Relaxed structures from a DFT study of Ni on Ge's site in GeSe (Pnma)

They can include metastable forms and reference structures, such as a clean host or a free molecule. Learned potentials proposed many of the starting structures, and made any amorphous part.

A periodic cell (Ge47NiSe48, charge -2), relaxed in r2SCAN+rVV10:
96
Lattice="-10.9665 0 9.0978 10.9665 0 9.0978 0 11.3908 9.0978" pbc="T T T"
Se -1.651 0.954 2.292
Ge -1.323 2.861 3.949
Se 3.85 1.022 4.418
Ge 1.376 1.015 5
Ge 1.363 4.797 5.05
Ge -4.146 0.975 6.283
Se 1.634 2.888 6.755
Se 1.609 6.687 6.768
Se -1.64 0.978 6.871
Se -1.631 4.759 6.868
Ge 4.142 2.897 7.353
Ge -1.375 2.87 8.564
Ge -1.347 6.658 8.572
Se 3.852 0.975 9.027
Se -7.428 1.039 9.079
Se 7.09 2.835 9.137
Se 3.838 4.79 9.058
Se -3.861 6.663 9.13
Se -3.891 2.867 9.161
Ge 1.365 0.978 9.608
Ge 1.342 4.776 9.634
Ge 1.31 8.637 9.757
Ge 6.808 0.982 10.817
Ge 6.779 4.718 10.781
Ge -4.152 8.571 10.816
Ge -4.176 0.955 10.857
Ge -4.166 4.782 10.854
Se -9.495 2.933 11.255
Se 1.614 2.863 11.314
Se -1.648 0.963 11.409
Se -1.643 4.769 11.416
Se 1.606 6.623 11.37
Se -1.648 8.559 11.421
Se 1.537 10.463 11.41
Ge -7.016 2.897 11.754
Ge 3.987 10.485 11.806
Ge 4.117 2.878 11.909
Ge 4.116 6.647 11.924
Ge -6.893 6.728 11.93
Ge -1.352 2.861 13.114
Ge -1.35 6.663 13.126
Ge -1.356 10.472 13.108
Se 3.873 0.981 13.613
Se 3.82 4.748 13.625
Se -7.123 4.779 13.567
Se 3.902 8.57 13.596
Se -3.84 2.867 13.709
Se 7.113 2.866 13.677
Se 7.106 6.655 13.67
Se -7.07 8.62 13.672
Se -3.868 10.445 13.706
Se -3.835 6.624 13.762
Ge 1.394 8.63 14.019
Ge 1.364 0.917 14.208
Ge 1.293 4.817 14.21
Ge -4.064 0.961 15.405
Ge 6.829 4.76 15.372
Ge -4.121 8.549 15.433
Ge 6.842 8.551 15.379
Ge -4 4.709 15.485
Se 1.613 6.719 15.839
Se 1.602 10.493 15.787
Se -1.557 0.916 15.908
Se 1.812 2.846 15.855
Se -1.481 4.709 16.011
Se 9.349 8.541 15.955
Se -1.617 8.567 15.979
Ge 4.099 6.688 16.407
Ge 4.082 10.476 16.394
Ge -6.873 6.722 16.474
Ge 4.349 2.829 16.618
Ge -6.853 10.575 16.566
Ge -1.045 2.737 17.707
Ge -1.307 6.649 17.69
Ge 9.645 10.437 17.652
Ge -1.378 10.465 17.677
Ni 1.278 2.48 18.036
Se 3.839 8.592 18.109
Se 3.897 4.843 18.173
Se -3.858 6.637 18.189
Se -7.141 8.592 18.202
Se -3.896 10.466 18.229
Se 7.116 10.457 18.215
Ge 1.347 4.788 18.618
Ge 1.345 8.584 18.795
Ge -4.167 8.53 19.899
Se 1.642 10.511 20.442
Se -1.668 4.754 20.453
Se 1.609 6.801 20.541
Se -1.651 8.558 20.473
Ge 4.163 10.478 21.03
Ge -1.348 6.641 22.153
Ge -1.355 10.447 22.2
Se -3.855 10.453 22.774
Ge 1.382 8.585 23.248
Se 1.631 10.457 25.001

A periodic cell (Ge23NiSe24, charge -3, net moment 1 μB), relaxed in r2SCAN+rVV10:
48
Lattice="0 -3.7969 -9.0978 0 -11.3908 0 -10.9665 0 -4.5489" pbc="T T T"
Ge -9.669 -10.376 -12.974
Ge -10.051 -6.392 -12.955
Se -9.413 -12.329 -11.484
Se -9.241 -8.496 -11.182
Se -9.367 -4.744 -11.168
Ge -6.924 -12.32 -10.943
Ge -6.762 -8.496 -10.779
Ge -6.881 -4.722 -10.844
Se -7.143 -2.765 -9.178
Se -6.986 -10.472 -9.146
Se -3.547 -12.493 -8.985
Se -3.711 -8.633 -9.013
Se -6.955 -6.613 -9.041
Ge -9.49 -10.259 -8.862
Ge -9.47 -6.566 -8.902
Se -3.418 -4.846 -8.91
Ge -9.643 -2.839 -8.652
Ge -4.035 -10.57 -7.38
Ge -4.083 -3.043 -7.352
Ge -4.057 -6.68 -7.348
Se -9.28 -12.217 -7.034
Se -9.258 -8.521 -6.976
Se -9.333 -4.721 -7.013
Se -1.633 -10.523 -6.639
Se -1.626 -6.745 -6.568
Se -1.661 -2.948 -6.556
Ge -6.831 -8.55 -6.197
Ge -6.937 -4.584 -6.218
Ge -6.915 -12.209 -6.114
Ge -10.67 -11.516 -4.978
Ge -1.389 -12.435 -4.939
Ge -1.429 -8.654 -4.877
Ge -1.419 -4.796 -4.788
Ni -9.843 -9.37 -4.655
Se -7.213 -6.562 -4.607
Se -7.498 -2.736 -4.557
Se -7.595 -10.345 -4.519
Se -3.92 -4.893 -4.488
Se -3.888 -12.43 -4.409
Se -3.945 -8.702 -4.437
Ge -4.179 -6.798 -2.767
Ge -4.086 -2.985 -2.734
Ge -4.104 -10.6 -2.647
Se -1.657 -6.771 -2.25
Se -1.653 -2.952 -2.282
Se -1.584 -10.594 -2.222
Ge -1.104 -8.752 -0.671
Ge -1.266 -4.774 -0.645

A periodic cell (Ge47NiSe48, charge -3, net moment 1 μB), relaxed in r2SCAN+rVV10:
96
Lattice="-10.9665 0 9.0978 10.9665 0 9.0978 0 11.3908 9.0978" pbc="T T T"
Se -1.728 0.89 2.222
Ge -1.325 2.784 3.895
Se 3.844 0.967 4.453
Ge 1.365 0.931 5.042
Ge 1.361 4.727 5.04
Ge -4.145 0.929 6.261
Se 1.629 2.844 6.758
Se -1.645 4.677 6.806
Se 1.612 6.64 6.755
Se -1.65 0.937 6.885
Ge 4.144 2.869 7.367
Ge -1.325 6.698 8.412
Ge -1.388 2.855 8.548
Se -7.447 0.99 9.102
Se 3.812 0.969 9.063
Se 7.053 2.804 9.079
Se 3.824 4.773 9.055
Se -3.849 6.644 9.07
Se -3.902 2.84 9.173
Ge 1.311 0.955 9.633
Ge 1.319 4.749 9.643
Ge 1.186 8.595 9.768
Ge 6.696 0.857 10.689
Ge -4.204 8.606 10.694
Ge 6.807 4.659 10.793
Ge -4.15 4.801 10.825
Ge -4.156 0.956 10.91
Se -9.468 2.833 11.26
Se 1.615 2.842 11.326
Se -1.653 4.765 11.422
Se 1.589 6.583 11.394
Se -1.664 8.537 11.361
Se -1.648 0.966 11.456
Se 1.541 10.393 11.459
Ge -6.98 2.84 11.796
Ge 4.142 2.865 11.907
Ge 4.109 6.634 11.928
Ge -6.864 6.689 11.937
Ge 4.007 10.422 11.856
Ge -1.348 10.432 13.03
Ge -1.365 6.689 13.099
Ge -1.379 2.884 13.159
Se 3.871 0.964 13.602
Se 7.11 2.79 13.642
Se -7.12 4.737 13.583
Se 3.827 4.729 13.63
Se 7.057 6.587 13.636
Se 3.887 8.522 13.632
Se -3.869 6.654 13.716
Se -7.116 8.592 13.652
Se -3.868 10.422 13.679
Se -3.86 2.857 13.753
Ge 1.385 8.572 14.116
Ge 1.365 0.984 14.164
Ge 1.307 4.773 14.23
Ge 6.818 4.69 15.329
Ge -4.044 4.75 15.449
Ge -4.147 8.547 15.399
Ge 6.971 8.497 15.432
Ge -3.989 0.931 15.521
Se 9.411 8.51 15.85
Se 1.653 10.443 15.846
Se -1.484 0.987 15.949
Se 1.781 2.829 15.905
Se 1.622 6.673 15.892
Se -1.53 4.795 15.957
Se -1.642 8.578 15.992
Ge 4.115 6.64 16.466
Ge -6.865 6.709 16.482
Ge 4.194 10.454 16.493
Ge 4.309 2.808 16.636
Ge -6.82 10.527 16.591
Ge -1.135 2.777 17.668
Ge -1.336 6.659 17.671
Ge -1.399 10.455 17.703
Ge 0.115 0.026 17.958
Ni 1.192 2.087 18.063
Se 3.853 4.782 18.223
Se -3.861 6.631 18.243
Se 3.842 8.546 18.176
Se -7.212 8.57 18.196
Se 7.148 10.424 18.151
Se -3.908 10.449 18.293
Ge 1.309 4.713 18.748
Ge 1.335 8.547 18.784
Ge -4.152 8.506 19.971
Se 1.619 10.48 20.444
Se -1.661 4.716 20.467
Se 1.606 6.732 20.523
Se -1.652 8.547 20.56
Ge 4.14 10.452 21.011
Ge -1.409 6.62 22.257
Ge -1.384 10.451 22.278
Se -3.855 10.454 22.844
Ge 1.308 8.512 23.245
Se 1.663 10.471 24.933

A periodic cell (Ge23NiSe24, charge -3, net moment 1 μB), relaxed in r2SCAN+rVV10 with forces of up to 0.14 eV/Å left:
48
Lattice="0 -3.7969 -9.0978 0 -11.3908 0 -10.9665 0 -4.5489" pbc="T T T"
Ge -9.66 -6.596 -13.037
Ni -8.364 -14.224 -12.305
Se -9.472 -12.303 -11.439
Se -9.238 -8.524 -11.404
Se -9.517 -4.706 -11.423
Ge -6.944 -4.337 -11.151
Ge -6.982 -12.67 -11.134
Ge -6.793 -8.486 -10.639
Ge -1.376 -12.411 -9.575
Ge -1.334 -8.572 -9.569
Ge -1.394 -4.765 -9.573
Se -7.09 -6.57 -9.058
Se -7.124 -2.829 -9.058
Se -3.858 -12.413 -9.028
Se -7.135 -10.383 -9.022
Se -3.835 -8.619 -9.03
Se -3.867 -4.822 -9.042
Ge -9.573 -10.422 -8.578
Ge -9.531 -6.658 -8.631
Ge -9.567 -2.84 -8.589
Ge -4.288 -6.74 -7.366
Ge -4.272 -2.927 -7.351
Ge -4.212 -10.532 -7.347
Se -9.325 -12.337 -6.877
Se -9.364 -4.747 -6.912
Se -9.43 -8.531 -6.832
Se -1.73 -2.893 -6.759
Se -1.705 -10.486 -6.725
Se -1.729 -6.697 -6.746
Ge -6.902 -8.497 -6.625
Ge -6.838 -12.365 -6.415
Ge -6.916 -4.726 -6.259
Ge -1.314 -12.404 -5.071
Ge -1.297 -8.571 -5.064
Ge -1.267 -4.779 -5.122
Se -6.886 -10.397 -4.919
Se -7.178 -6.675 -4.667
Se -7.216 -2.779 -4.598
Se -3.816 -12.458 -4.535
Se -3.781 -8.58 -4.51
Se -3.781 -4.82 -4.46
Ge -9.597 -6.663 -3.982
Ge -4.338 -10.539 -2.937
Ge -4.215 -6.721 -2.801
Ge -4.217 -2.938 -2.797
Se -1.797 -10.493 -2.167
Se -1.709 -2.89 -2.152
Se -1.718 -6.69 -2.138

A periodic cell (Ge23NiSe24, charge -3, net moment 1 μB), relaxed in r2SCAN+rVV10 with forces of up to 0.11 eV/Å left:
48
Lattice="0 -3.7969 -9.0978 0 -11.3908 0 -10.9665 0 -4.5489" pbc="T T T"
Ge -9.575 -10.444 -13.053
Ge -9.632 -6.544 -13.013
Ni -8.382 -14.213 -12.269
Se -9.445 -12.282 -11.401
Se -9.243 -8.495 -11.39
Se -9.514 -4.671 -11.38
Ge -6.973 -12.666 -11.081
Ge -6.928 -4.289 -11.101
Ge -6.81 -8.438 -10.594
Ge -1.334 -12.397 -9.594
Ge -1.289 -8.545 -9.569
Ge -1.34 -4.72 -9.597
Se -3.806 -12.38 -8.977
Se -7.128 -10.332 -8.981
Se -3.783 -8.583 -8.983
Se -7.094 -6.541 -9.009
Se -3.807 -4.795 -9.009
Se -7.106 -2.81 -9.009
Ge -9.528 -6.616 -8.562
Ge -9.564 -10.391 -8.536
Ge -9.554 -2.797 -8.543
Ge -4.155 -10.499 -7.308
Ge -4.19 -6.697 -7.315
Ge -4.188 -2.911 -7.317
Se -9.351 -4.69 -6.857
Se -9.296 -12.296 -6.838
Se -9.414 -8.509 -6.783
Se -1.666 -10.468 -6.678
Se -1.674 -6.661 -6.698
Se -1.673 -2.859 -6.713
Ge -6.882 -8.425 -6.586
Ge -6.804 -12.318 -6.383
Ge -6.89 -4.679 -6.217
Ge -1.24 -4.743 -5.067
Ge -1.303 -12.378 -5.007
Ge -1.292 -8.552 -5.005
Se -6.878 -10.355 -4.865
Se -7.137 -6.632 -4.618
Se -7.183 -2.738 -4.56
Se -3.826 -12.447 -4.526
Se -3.787 -8.533 -4.508
Se -3.778 -4.797 -4.438
Ge -4.433 -10.514 -2.971
Ge -4.227 -6.699 -2.787
Ge -4.21 -2.917 -2.781
Se -1.827 -10.462 -2.169
Se -1.718 -6.665 -2.126
Se -1.694 -2.862 -2.143

A periodic cell (Ge23NiSe24, charge -1, net moment 1 μB), relaxed in r2SCAN+rVV10 with forces of up to 0.18 eV/Å left:
48
Lattice="0 -3.7969 -9.0978 0 -11.3908 0 -10.9665 0 -4.5489" pbc="T T T"
Ge -9.757 -6.688 -13.124
Ni -8.704 -14.486 -12.528
Se -9.266 -12.421 -11.552
Se -9.314 -8.612 -11.495
Se -9.639 -4.85 -11.383
Ge -7.108 -4.534 -11.054
Ge -6.84 -8.479 -10.854
Ge -6.871 -12.275 -10.838
Ge -1.37 -12.382 -9.604
Ge -1.366 -8.566 -9.616
Ge -1.413 -4.769 -9.587
Se -7.142 -6.56 -9.249
Se -7.221 -2.805 -9.165
Se -3.871 -12.389 -9.099
Se -7.182 -10.377 -9.133
Se -3.869 -8.608 -9.109
Se -3.904 -4.802 -9.122
Ge -9.598 -6.659 -8.663
Ge -9.648 -10.434 -8.616
Ge -9.675 -2.78 -8.575
Ge -4.323 -6.725 -7.465
Ge -4.233 -10.504 -7.422
Ge -4.28 -2.915 -7.428
Se -9.355 -4.745 -6.958
Se -9.334 -12.28 -6.867
Se -9.356 -8.545 -6.918
Se -1.747 -10.48 -6.796
Se -1.815 -6.685 -6.804
Se -1.784 -2.884 -6.817
Ge -6.851 -8.465 -6.452
Ge -6.851 -12.332 -6.355
Ge -6.903 -4.666 -6.315
Ge -1.386 -4.77 -5.154
Ge -1.384 -12.393 -5.14
Ge -1.352 -8.566 -5.136
Se -6.932 -10.354 -4.807
Se -7.155 -6.625 -4.696
Se -7.275 -2.786 -4.611
Se -3.83 -12.426 -4.507
Se -3.792 -8.591 -4.494
Se -3.847 -4.807 -4.493
Ge -9.591 -6.74 -4.096
Ge -4.202 -10.517 -2.85
Ge -4.14 -6.716 -2.811
Ge -4.178 -2.929 -2.812
Se -1.713 -10.481 -2.201
Se -1.67 -6.688 -2.191
Se -1.703 -2.873 -2.19

A periodic cell (Ge47NiSe48, charge -1, net moment 1 μB), relaxed in r2SCAN+rVV10:
96
Lattice="-10.9665 0 9.0978 10.9665 0 9.0978 0 11.3908 9.0978" pbc="T T T"
Se -1.652 0.948 2.282
Ge -1.338 2.833 3.98
Se 3.852 0.969 4.53
Ge 1.365 0.971 5.06
Ge 1.36 4.77 5.08
Ge -4.125 0.953 6.274
Se 1.61 2.865 6.782
Se -1.628 4.751 6.846
Se 1.606 6.67 6.801
Se -1.625 0.947 6.853
Ge 4.107 2.865 7.342
Ge -1.323 2.852 8.548
Ge -1.354 6.651 8.545
Se -6.897 1.03 8.919
Se 3.85 0.954 9.033
Se 7.107 2.848 9.133
Se -3.816 2.863 9.102
Se 3.848 4.755 9.06
Se -3.859 6.643 9.117
Ge 1.353 0.942 9.618
Ge 1.347 4.745 9.628
Ge 1.304 8.563 9.647
Ni -8.716 0.738 10.245
Ge -4.169 0.957 10.779
Ge 6.821 0.951 10.837
Ge -4.128 4.74 10.815
Ge 6.84 4.747 10.833
Ge -4.163 8.536 10.817
Se -9.33 2.773 11.274
Se 1.623 2.841 11.322
Se 1.603 6.637 11.322
Se -1.644 0.951 11.4
Se -1.63 4.746 11.408
Se -1.671 8.532 11.407
Se 1.396 10.364 11.437
Ge 3.901 10.563 11.792
Ge -6.898 2.873 11.913
Ge 4.12 2.857 11.9
Ge -6.862 6.652 11.919
Ge 4.103 6.678 11.903
Ge -1.36 2.839 13.099
Ge -1.36 6.643 13.108
Ge -1.373 10.446 13.09
Se 3.851 0.95 13.602
Se -7.113 4.779 13.644
Se 3.838 4.754 13.589
Se -7.14 8.557 13.607
Se 3.872 8.56 13.594
Se -3.86 2.845 13.68
Se 7.12 2.848 13.669
Se -3.862 6.637 13.687
Se 7.113 6.646 13.665
Se -3.879 10.438 13.678
Ge 1.352 0.952 14.192
Ge 1.333 4.73 14.188
Ge 1.392 8.523 14.153
Ge -4.134 0.945 15.376
Ge -4.132 4.737 15.387
Ge 6.833 4.742 15.367
Ge -4.142 8.543 15.385
Ge 6.822 8.554 15.354
Se 1.634 2.84 15.889
Se 1.621 6.63 15.884
Se 9.328 8.55 15.947
Se 1.613 10.443 15.854
Se -1.638 0.947 15.96
Se -1.63 4.741 15.961
Se -1.633 8.537 15.951
Ge 4.149 2.91 16.343
Ge 4.112 6.651 16.424
Ge -6.82 10.45 16.435
Ge 4.103 10.443 16.423
Ge -6.867 6.689 16.489
Ge -1.333 10.436 17.648
Ge -1.353 2.848 17.669
Ge -1.355 6.646 17.658
Ge 9.603 10.434 17.668
Se 3.892 4.738 18.123
Se 3.851 8.543 18.134
Se -3.863 6.648 18.231
Se -7.138 8.597 18.197
Se -3.831 10.434 18.208
Se 7.097 10.443 18.229
Ge 1.397 4.665 18.703
Ge 1.357 8.517 18.716
Ge -4.137 8.552 19.926
Se 1.625 6.613 20.403
Se 1.618 10.431 20.414
Se -1.621 4.743 20.491
Se -1.632 8.548 20.5
Ge 4.114 10.441 20.998
Ge -1.352 6.646 22.192
Ge -1.366 10.452 22.202
Se -3.867 10.454 22.757
Ge 1.325 8.586 23.317
Se 1.633 10.482 25.02

A periodic cell (Ge23NiSe24, charge -1, net moment 1 μB), relaxed in r2SCAN+rVV10 with forces of up to 0.12 eV/Å left:
48
Lattice="0 -3.7969 -9.0978 0 -11.3908 0 -10.9665 0 -4.5489" pbc="T T T"
Ge -9.673 -6.636 -13.088
Ni -9.9 -14.223 -12.363
Se -9.264 -8.524 -11.463
Se -9.401 -12.154 -11.403
Se -9.38 -4.878 -11.352
Ge -6.937 -12.262 -10.913
Ge -6.89 -4.707 -10.937
Ge -6.776 -8.49 -10.829
Ge -1.343 -8.577 -9.635
Se -7.165 -2.801 -9.254
Se -7.115 -10.386 -9.16
Se -7.061 -6.614 -9.14
Se -3.777 -12.394 -9.035
Se -3.813 -8.584 -9.029
Se -3.676 -4.802 -9.041
Ge -9.611 -10.404 -8.666
Ge -9.551 -6.628 -8.69
Ge -9.613 -2.842 -8.693
Ge -4.127 -6.681 -7.365
Ge -3.928 -2.926 -7.364
Ge -4.164 -10.508 -7.342
Se -9.355 -12.341 -7.008
Se -9.293 -4.719 -6.995
Se -9.366 -8.513 -6.939
Se -1.661 -10.442 -6.757
Se -1.377 -2.87 -6.809
Se -1.654 -6.706 -6.732
Ge -6.848 -4.686 -6.341
Ge -6.981 -12.155 -6.153
Ge -6.979 -8.631 -6.17
Ge -1.209 -12.316 -5.105
Ge -1.217 -4.806 -5.081
Ge -1.375 -8.58 -5.023
Se -3.737 -12.414 -4.569
Se -7.173 -6.578 -4.643
Se -3.748 -4.767 -4.56
Se -7.224 -2.812 -4.645
Se -7.761 -10.417 -4.509
Se -3.874 -8.605 -4.525
Ge -9.639 -6.594 -4.041
Ge -4.148 -10.542 -2.851
Ge -4.231 -6.671 -2.896
Ge -4.102 -2.898 -2.871
Se -1.676 -10.451 -2.237
Se -1.75 -6.67 -2.216
Se -1.63 -2.877 -2.23
Ge -1.181 -0.962 -0.586
Ge -1.314 -8.549 -0.547

A periodic cell (Ge23NiSe24, charge -1, net moment 1 μB), relaxed in r2SCAN+rVV10 with forces of up to 0.16 eV/Å left:
48
Lattice="0 -3.7969 -9.0978 0 -11.3908 0 -10.9665 0 -4.5489" pbc="T T T"
Ni -9.024 -14.291 -12.468
Se -9.29 -12.257 -11.456
Se -9.247 -8.564 -11.466
Se -9.402 -4.882 -11.416
Ge -6.856 -12.295 -10.85
Ge -6.928 -4.723 -10.904
Ge -6.761 -8.518 -10.821
Ge -1.327 -12.368 -9.61
Ge -1.319 -8.564 -9.621
Ge -1.318 -4.756 -9.614
Se -7.164 -2.837 -9.184
Se -7.106 -10.398 -9.119
Se -7.063 -6.629 -9.144
Se -3.81 -12.39 -9.042
Se -3.8 -8.596 -9.046
Se -3.793 -4.801 -9.049
Ge -9.586 -10.434 -8.617
Ge -9.543 -6.684 -8.643
Ge -9.618 -2.832 -8.618
Ge -4.183 -10.504 -7.366
Ge -4.192 -6.71 -7.382
Ge -4.157 -2.913 -7.364
Se -9.308 -4.762 -6.964
Se -9.302 -12.328 -6.928
Se -9.316 -8.553 -6.893
Se -1.667 -2.869 -6.766
Se -1.695 -10.46 -6.742
Se -1.7 -6.684 -6.747
Ge -6.835 -12.3 -6.315
Ge -6.83 -8.539 -6.331
Ge -6.85 -4.702 -6.33
Ge -1.346 -12.364 -5.08
Ge -1.355 -8.566 -5.053
Ge -1.311 -4.765 -5.095
Se -7.154 -10.421 -4.691
Se -7.135 -6.619 -4.663
Se -7.197 -2.817 -4.647
Se -3.821 -12.403 -4.507
Se -3.821 -8.59 -4.479
Se -3.789 -4.791 -4.491
Ge -9.581 -6.659 -4.048
Ge -9.66 -2.892 -4.028
Ge -4.2 -10.51 -2.82
Ge -4.156 -6.693 -2.811
Ge -4.146 -2.91 -2.817
Se -1.699 -10.468 -2.204
Se -1.676 -6.679 -2.194
Se -1.664 -2.865 -2.196

A periodic cell (Ge47NiSe48, charge -1, net moment 1 μB), relaxed in r2SCAN+rVV10:
96
Lattice="-10.9665 0 9.0978 10.9665 0 9.0978 0 11.3908 9.0978" pbc="T T T"
Se -1.605 0.946 2.288
Ge -1.337 2.846 3.989
Se 3.847 0.953 4.495
Ge 1.365 0.952 5.041
Ge 1.376 4.776 5.063
Ge -4.142 0.949 6.278
Se 1.617 2.853 6.755
Se 1.62 6.659 6.796
Se -1.636 0.946 6.853
Se -1.631 4.743 6.856
Ge 4.112 2.85 7.327
Ge -1.355 2.842 8.555
Ge -1.347 6.644 8.555
Se 3.859 0.951 9.028
Se 3.855 4.741 9.04
Se -7.107 0.949 9.055
Se 7.117 2.847 9.138
Se -3.855 2.853 9.124
Se -3.855 6.638 9.13
Ge 1.366 0.947 9.618
Ge 1.358 4.729 9.63
Ge 1.351 8.525 9.635
Ni -9.079 0.947 10.266
Ge 6.861 0.949 10.844
Ge -4.176 0.95 10.814
Ge -4.145 4.742 10.832
Ge 6.826 4.745 10.832
Ge -4.142 8.537 10.828
Se 1.631 2.832 11.326
Se -9.397 2.953 11.344
Se 1.621 6.606 11.328
Se 1.565 10.336 11.347
Se -1.649 0.948 11.404
Se -1.64 4.739 11.406
Se -1.642 8.531 11.404
Ge 4.13 2.841 11.915
Ge -6.935 2.876 11.886
Ge 4.114 6.623 11.923
Ge -6.855 6.668 11.926
Ge 4.028 10.421 11.886
Ge -1.364 2.838 13.105
Ge -1.353 6.637 13.106
Ge -1.337 10.44 13.09
Se 3.857 0.951 13.621
Se 3.845 4.721 13.62
Se -7.093 4.78 13.639
Se 3.871 8.512 13.636
Se -7.126 8.569 13.62
Se -3.861 2.844 13.69
Se 7.118 2.843 13.676
Se -3.853 6.639 13.69
Se 7.112 6.647 13.686
Se -3.849 10.443 13.677
Ge 1.356 0.951 14.22
Ge 1.339 4.714 14.21
Ge 1.373 8.515 14.163
Ge -4.131 0.949 15.393
Ge -4.12 4.741 15.394
Ge 6.831 4.738 15.38
Ge -4.134 8.547 15.382
Ge 6.839 8.546 15.387
Se 1.631 2.835 15.921
Se 1.621 6.63 15.892
Se 1.615 10.44 15.851
Se -1.632 0.947 15.963
Se -1.619 4.739 15.964
Se -1.63 8.544 15.958
Se 9.345 8.547 15.958
Ge 4.108 10.443 16.42
Ge 4.133 2.822 16.485
Ge 4.116 6.626 16.451
Ge -6.852 6.667 16.459
Ge -6.833 10.466 16.486
Ge -1.335 2.845 17.675
Ge -1.35 6.646 17.659
Ge -1.356 10.444 17.656
Ge 9.63 10.438 17.674
Se 3.858 8.549 18.133
Se 3.861 4.743 18.171
Se -3.857 6.645 18.23
Se -7.108 8.551 18.178
Se -3.857 10.439 18.223
Se 7.117 10.441 18.238
Ge 1.356 4.764 18.732
Ge 1.364 8.563 18.72
Ge -4.143 8.546 19.929
Se 1.623 6.691 20.421
Se 1.632 10.452 20.424
Se -1.64 4.754 20.499
Se -1.638 8.548 20.5
Ge 4.131 10.45 21.015
Ge -1.355 6.65 22.2
Ge -1.362 10.448 22.2
Se -3.86 10.445 22.785
Ge 1.335 8.579 23.316
Se 1.63 10.461 25.023

A periodic cell (Ge23NiSe24, net moment 2 μB), relaxed in HSE06:
48
Lattice="0 -3.7969 -9.0978 0 -11.3908 0 -10.9665 0 -4.5489" pbc="T T T"
Ni -9.278 -14.23 -12.893
Se -9.301 -12.315 -11.482
Se -9.279 -8.54 -11.468
Se -9.36 -4.75 -11.467
Ge -6.849 -12.292 -10.831
Ge -6.815 -8.511 -10.842
Ge -6.868 -4.733 -10.843
Ge -1.343 -12.386 -9.62
Ge -1.325 -8.576 -9.596
Ge -1.345 -4.78 -9.612
Se -7.116 -6.619 -9.154
Se -7.189 -2.826 -9.173
Se -7.163 -10.398 -9.142
Se -3.802 -4.812 -9.054
Se -3.798 -12.403 -9.034
Se -3.798 -8.606 -9.048
Ge -9.623 -10.435 -8.577
Ge -9.592 -6.644 -8.598
Ge -9.64 -2.83 -8.566
Ge -4.137 -10.508 -7.368
Ge -4.149 -6.719 -7.379
Ge -4.143 -2.925 -7.362
Se -9.27 -12.316 -6.884
Se -9.308 -8.547 -6.884
Se -9.289 -4.748 -6.915
Se -1.679 -2.881 -6.756
Se -1.676 -10.482 -6.743
Se -1.683 -6.687 -6.748
Ge -6.799 -12.335 -6.321
Ge -6.814 -8.498 -6.307
Ge -6.828 -4.707 -6.287
Ge -1.339 -12.381 -5.073
Ge -1.339 -8.579 -5.066
Ge -1.326 -4.777 -5.086
Se -7.099 -10.426 -4.69
Se -7.147 -6.619 -4.618
Se -7.18 -2.815 -4.618
Se -3.805 -12.406 -4.496
Se -3.8 -8.598 -4.485
Se -3.78 -4.816 -4.469
Ge -9.609 -6.642 -4.055
Ge -9.647 -2.846 -4.04
Ge -4.15 -10.512 -2.817
Ge -4.121 -6.721 -2.794
Ge -4.117 -2.918 -2.809
Se -1.684 -10.491 -2.208
Se -1.653 -6.686 -2.178
Se -1.65 -2.884 -2.182

A periodic cell (Ge23NiSe24, charge -1, net moment 1 μB), relaxed in HSE06:
48
Lattice="0 -3.7969 -9.0978 0 -11.3908 0 -10.9665 0 -4.5489" pbc="T T T"
Ni -9.088 -14.264 -12.523
Se -9.243 -8.543 -11.468
Se -9.316 -12.206 -11.413
Se -9.401 -4.89 -11.385
Ge -6.937 -4.746 -10.89
Ge -6.891 -12.269 -10.842
Ge -6.785 -8.513 -10.801
Ge -1.338 -12.38 -9.62
Ge -1.329 -8.575 -9.625
Ge -1.328 -4.767 -9.631
Se -7.186 -2.838 -9.209
Se -7.116 -10.394 -9.101
Se -7.072 -6.616 -9.136
Se -3.791 -4.81 -9.058
Se -3.808 -12.392 -9.049
Se -3.801 -8.605 -9.045
Ge -9.596 -10.42 -8.602
Ge -9.55 -6.68 -8.622
Ge -9.622 -2.825 -8.608
Ge -4.173 -10.513 -7.369
Ge -4.182 -6.713 -7.386
Ge -4.145 -2.918 -7.378
Se -9.297 -4.752 -6.958
Se -9.275 -12.323 -6.934
Se -9.305 -8.546 -6.882
Se -1.703 -6.694 -6.756
Se -1.678 -2.883 -6.758
Se -1.699 -10.466 -6.749
Ge -6.81 -12.303 -6.323
Ge -6.818 -8.53 -6.323
Ge -6.851 -4.701 -6.31
Ge -1.337 -12.371 -5.088
Ge -1.347 -8.575 -5.065
Ge -1.313 -4.783 -5.097
Se -7.106 -10.424 -4.708
Se -7.132 -6.616 -4.644
Se -7.184 -2.811 -4.636
Se -3.803 -12.421 -4.512
Se -3.805 -8.59 -4.487
Se -3.784 -4.798 -4.498
Ge -9.577 -6.646 -4.034
Ge -9.64 -2.866 -4.021
Ge -4.196 -10.52 -2.845
Ge -4.151 -6.698 -2.819
Ge -4.136 -2.92 -2.821
Se -1.71 -10.475 -2.218
Se -1.685 -6.691 -2.193
Se -1.662 -2.877 -2.204
